Relaxed structures: GdTaO4

Superlattices of GdTaO4 and LaTaO4 were built with (001) interfaces. Each has n planes of Gd and then n of La, and n was varied. Each stands free: its atoms and lattice relaxed, so the two kinds of layer share one in-plane lattice. The two pure crystals are given unstrained, in the same structure.

GdTaO4 (P2/c), spin-polarized, relaxed in PBEsol (VASP):
{"group": "P2/c", "cell": {"a": 5.155, "b": 5.476, "c": 5.336, "beta": 96.99}, "sites": [["Gd", "2e", 0, 0.2342, 0.75], ["O", "4g", 0.2516, 0.0843, 0.104], ["O", "4g", 0.27, 0.439, 0.4921], ["Ta", "2f", 0.5, 0.3093, 0.25]]}

LaTaO4 (P2/c), relaxed in PBEsol (VASP):
{"group": "P2/c", "cell": {"a": 5.299, "b": 5.668, "c": 5.458, "beta": 97.06}, "sites": [["La", "2e", 0, 0.234, 0.75], ["O", "4g", 0.257, 0.0984, 0.1156], ["O", "4g", 0.2784, 0.4394, 0.4942], ["Ta", "2f", 0.5, 0.3189, 0.25]]}
